Relaxed structures: ZrTi3Si4

One point defect at a time was put into ZrTi3Si4: Si vacancy (site 2 of 4); Zr-on-Ti antisite (site 2 of 3); B interstitial. The perfect cell has 32 atoms. Its lattice was held, and the atoms relaxed.

A neutral Si vacancy (site 2 of 4) in ZrTi3Si4 (Pm), 32-atom cell, relaxed in PBE:
31
Lattice="-5.0632 0 6.647 5.1345 0 6.7014 5.0988 7.3751 0.0272" pbc="T T T"
Ti 0.631 1.906 1.129
Zr 3.219 3.699 2.19
Si 0.735 3.688 3.093
Si -0.571 1.771 3.666
Si 4.527 5.604 3.694
Ti 1.924 1.88 4.549
Ti 1.941 5.541 4.533
Ti 7.023 5.495 4.577
Ti -0.625 0 5.531
Ti -0.63 3.666 5.487
Ti 4.469 3.71 5.514
Si 1.808 0 6.323
Si -3.306 0 6.377
Si 1.81 3.685 6.355
Si 6.909 3.69 6.382
Si -1.79 1.837 6.894
Si 3.308 1.85 6.887
Si 3.309 5.538 6.922
Si 8.406 5.525 6.914
Ti 0.666 5.469 7.803
Ti 0.68 1.827 7.859
Ti 5.779 5.548 7.886
Zr 3.315 0 8.838
Zr -1.947 0 8.875
Zr 3.255 3.676 8.865
Si 0.784 0 9.751
Si 0.77 3.687 9.767
Si -0.652 1.836 10.375
Si 4.447 5.54 10.402
Ti 1.976 1.834 11.207
Ti -0.587 0 12.172

A neutral B interstitial in ZrTi3Si4 (Pm), 32-atom cell, relaxed in PBE:
33
Lattice="-5.0632 0 6.647 5.1345 0 6.7014 5.0988 7.3751 0.0272" pbc="T T T"
Ti 0.657 1.854 1.143
Zr 3.27 3.709 2.136
Si 0.756 3.709 3.033
Si 0.745 0.07 3.107
Si -0.695 1.898 3.693
Si 4.416 5.582 3.73
Ti 1.934 1.876 4.504
Ti 1.934 5.543 4.504
Ti 7.02 5.546 4.521
Ti -0.592 0.034 5.479
Ti 4.488 3.709 5.503
Ti -0.566 3.709 5.556
Si -3.241 0.059 6.255
Si 1.874 3.709 6.305
Si 6.957 7.36 6.31
Si 6.932 3.709 6.359
Si -1.792 1.85 6.844
Si 3.34 1.833 6.873
Si 3.34 5.585 6.873
Si 8.406 5.568 6.899
Ti 0.683 1.623 7.815
B 0.516 3.709 7.765
Ti 5.791 5.565 7.844
Ti 0.683 5.795 7.815
Zr -1.847 0.023 8.813
Zr 3.252 0.021 8.841
Zr 3.214 3.709 8.793
Si 0.784 3.709 9.757
Si 5.88 7.348 9.809
Si -0.648 1.836 10.377
Si 4.439 5.52 10.395
Ti 1.957 1.873 11.168
Ti -0.557 0.009 12.153
